Computed properties of Sn3CSi (R3m)

This crystal was modelled from Sn3GeSi (R3m; itself made from Sn by substitution) by replacing Ge by C.

Method
We optimised the atoms and lattice with plane-wave PBE in VASP, keeping the symmetry. For comparison we relaxed it with the machine-learned potential PET-MAD-S 1.6.

Computing times, on virtual CPUs of a shared server
Method | k-points | One run
PBE (VASP) | 8×8×8 | 3.8 min on 8 CPUs
PET-MAD-S 1.6 | n/a | under 1 s on 1 CPU
One run is the wall time to compute the 10-atom cell from scratch, at fixed geometry with those k-points, plus any analysis of its bands, orbitals and charges, which differs between methods.

An atom moved by 1.1 Å as the cell relaxed, so its bonds may not be those that it was built with. The cell's proportions changed by 30% as it relaxed. A machine-learned potential finds that this structure, once disturbed, distorts and gains at least 23 meV per atom. The density of states is a broadened average over interpolated bands, and can be 20% or more from the value at the Fermi level itself. The formation energy's elemental references include diamond-cubic C.

Properties
Formation energy (eV/atom): PBE gives 0.545, PET-MAD-S 1.6 gives 0.590
Volume per atom (Å³): PBE gives 23.98, PET-MAD-S 1.6 gives 23.26
Bulk modulus (GPa): PET-MAD-S 1.6 gives 45
Density of states at E_F (states/eV per atom): PBE gives 0.23

It has no band gap in PBE.

Stability
At 0 K, PET-MAD-S 1.6 finds it unstable, with imaginary vibration in a supercell of 40 atoms (down to 74i cm⁻¹). In PBE it is unstable against its elements.

Structure
The crystal is trigonal (R3m). Its primitive cell in POSCAR format:
Sn3CSi
1.0
-1.8712 3.2411 0
1.8712 3.2411 0
0 -2.1607 -19.7737
Si C Sn
2 2 6
Direct
0.1417 0.1417 0.4251
0.7201 0.7201 0.1604
0.8908 0.8908 0.6725
0.7518 0.7518 0.2553
0.3126 0.3126 0.9379
0.9292 0.9292 0.7876
0.5464 0.5464 0.6393
0.4969 0.4969 0.4907
0.0975 0.0975 0.2924
0.3629 0.3629 0.0887